Relaxed structures: MnFeCo2

Films of MnFeCo2 with (010) faces were cut to different thicknesses. Each has the bulk's composition, and bare surfaces. Indices refer to the conventional cell of the ordered crystal (Immm). The in-plane lattice was held at the bulk's, and all atoms relaxed.

The (010) surface of MnFeCo2 (Immm), 4.1 Å film, spin-polarized, relaxed in PBE (Quantum ESPRESSO):
8
Lattice="8.0499 0 0 0 2.8359 0 0 0 15.0323" pbc="T T F"
Mn 0 0 6.313
Fe 4.025 0 6.57
Co 2.083 1.418 6.609
Co 5.967 1.418 6.609
Co 1.942 0 8.424
Co 6.108 0 8.424
Fe 0 1.418 8.462
Mn 4.025 1.418 8.72

The (010) surface of MnFeCo2 (Immm), 6.1 Å film, spin-polarized, relaxed in PBE (Quantum ESPRESSO):
12
Lattice="8.0499 0 0 0 2.8359 0 0 0 17.0646" pbc="T T F"
Mn 0 0 6.347
Fe 4.025 0 6.411
Co 2.064 1.418 6.611
Co 5.986 1.418 6.611
Co 1.967 0 8.532
Co 6.083 0 8.532
Fe 0 1.418 8.532
Mn 4.025 1.418 8.532
Co 2.064 1.418 10.454
Co 5.986 1.418 10.454
Mn 0 0 10.718
Fe 4.025 0 10.653

The (010) surface of MnFeCo2 (Immm), 8.1 Å film, spin-polarized, relaxed in PBE (Quantum ESPRESSO):
16
Lattice="8.0499 0 0 0 2.8359 0 0 0 19.0969" pbc="T T F"
Mn 0 0 6.295
Fe 4.025 0 6.414
Co 2.068 1.418 6.616
Co 5.982 1.418 6.616
Co 1.976 0 8.523
Co 6.074 0 8.523
Fe 0 1.418 8.462
Mn 4.025 1.418 8.527
Mn 0 0 10.57
Fe 4.025 0 10.635
Co 2.049 1.418 10.574
Co 6.001 1.418 10.574
Co 1.957 0 12.481
Co 6.093 0 12.481
Fe 0 1.418 12.683
Mn 4.025 1.418 12.802
